Relaxed structures: La3Tl2Ga

In La3Tl2Ga, a fraction x of the Ga atoms was replaced by Al. Every composition used one cell of 12 atoms with 2 of these sites, and the atoms and the lattice relaxed.

La3Tl2Ga (P-3m1), relaxed in r2SCAN:
{"group": "P-3m1", "cell": {"a": 5.528, "c": 6.797}, "sites": [["Ga", "1b", 0, 0, 0.5], ["La", "1a", 0, 0, 0], ["La", "2d", "1/3", "2/3", 0.6479], ["Tl", "2d", "1/3", "2/3", 0.153]]}

La3Tl2Ga (P-3m1), relaxed in r2SCAN+SOC:
{"group": "P-3m1", "cell": {"a": 5.519, "c": 6.779}, "sites": [["Ga", "1b", 0, 0, 0.5], ["La", "1a", 0, 0, 0], ["La", "2d", "1/3", "2/3", 0.6506], ["Tl", "2d", "1/3", "2/3", 0.1556]]}

La3Tl2Ga (started in P-3m1), relaxed in HSE03:
{"group": "C2/m", "cell": {"a": 9.587, "b": 5.536, "c": 6.8, "beta": 90.01}, "sites": [["Ga", "2c", 0, 0, 0.5], ["La", "2a", 0, 0, 0], ["La", "4i", 0.1667, 0.5, 0.3481], ["Tl", "4i", 0.1667, 0.5, 0.8435]]}

La6Tl4AlGa (C2/m), relaxed in PBEsol (doubtful: it relaxed to a cell whose proportions differ from the given one's by over 8%):
{"group": "C2/m", "cell": {"a": 16.391, "b": 5.464, "c": 9.453, "beta": 125.15}, "sites": [["Al", "2d", 0, 0.5, 0.5], ["Ga", "2a", 0, 0, 0], ["La", "4i", 0.0764, 0, 0.4053], ["La", "4i", 0.0766, 0.5, 0.9141], ["La", "4i", 0.2479, 0, 0.2434], ["Tl", "4i", 0.1694, 0, 0.8323], ["Tl", "4i", 0.1729, 0.5, 0.3432]]}

La6Tl4AlGa (C2/m), relaxed in r2SCAN+SOC:
{"group": "C2/m", "cell": {"a": 16.614, "b": 5.53, "c": 9.584, "beta": 125.19}, "sites": [["Al", "2d", 0, 0.5, 0.5], ["Ga", "2a", 0, 0, 0], ["La", "4i", 0.0773, 0, 0.7482], ["La", "4i", 0.0775, 0.5, 0.2402], ["La", "4i", 0.2482, 0, 0.2525], ["Tl", "4i", 0.1688, 0, 0.5057], ["Tl", "4i", 0.1719, 0.5, 0.0019]]}

La6Tl4AlGa (C2/m), relaxed in HSE06:
{"group": "C2/m", "cell": {"a": 16.636, "b": 5.537, "c": 9.597, "beta": 125.18}, "sites": [["Al", "2d", 0, 0.5, 0.5], ["Ga", "2a", 0, 0, 0], ["La", "4i", 0.0772, 0, 0.7467], ["La", "4i", 0.0774, 0.5, 0.2414], ["La", "4i", 0.2488, 0, 0.2519], ["Tl", "4i", 0.1695, 0, 0.5051], ["Tl", "4i", 0.1717, 0.5, 0.0027]]}

La6Tl4AlGa (C2/m), relaxed in HSE03:
{"group": "C2/m", "cell": {"a": 16.651, "b": 5.543, "c": 9.607, "beta": 125.17}, "sites": [["Al", "2d", 0, 0.5, 0.5], ["Ga", "2a", 0, 0, 0], ["La", "4i", 0.0772, 0, 0.7466], ["La", "4i", 0.0774, 0.5, 0.2414], ["La", "4i", 0.2489, 0, 0.2518], ["Tl", "4i", 0.1695, 0, 0.5051], ["Tl", "4i", 0.1716, 0.5, 0.0027]]}

La3Tl2Al (C2/m), relaxed in r2SCAN:
{"group": "C2/m", "cell": {"a": 9.622, "b": 5.555, "c": 6.813, "beta": 90.01}, "sites": [["Al", "2c", 0, 0, 0.5], ["La", "2a", 0, 0, 0], ["La", "4i", 0.1667, 0.5, 0.3437], ["Tl", "4i", 0.1667, 0.5, 0.8398]]}

La3Tl2Al (C2/m), relaxed in PBEsol (doubtful: it relaxed to a cell whose proportions differ from the given one's by over 8%):
{"group": "C2/m", "cell": {"a": 9.472, "b": 5.48, "c": 6.711, "beta": 90.1}, "sites": [["Al", "2c", 0, 0, 0.5], ["La", "2a", 0, 0, 0], ["La", "4i", 0.1667, 0.5, 0.6572], ["Tl", "4i", 0.1668, 0.5, 0.1616]]}

La3Tl2Al (C2/m), relaxed in HSE06:
{"group": "C2/m", "cell": {"a": 9.61, "b": 5.55, "c": 6.805, "beta": 90.0}, "sites": [["Al", "2c", 0, 0, 0.5], ["La", "2a", 0, 0, 0], ["La", "4i", 0.1667, 0.5, 0.6572], ["Tl", "4i", 0.1667, 0.5, 0.161]]}

La3Tl2Al (C2/m), relaxed in HSE03:
{"group": "C2/m", "cell": {"a": 9.619, "b": 5.557, "c": 6.812, "beta": 90.02}, "sites": [["Al", "2c", 0, 0, 0.5], ["La", "2a", 0, 0, 0], ["La", "4i", 0.1667, 0.5, 0.6571], ["Tl", "4i", 0.1667, 0.5, 0.161]]}
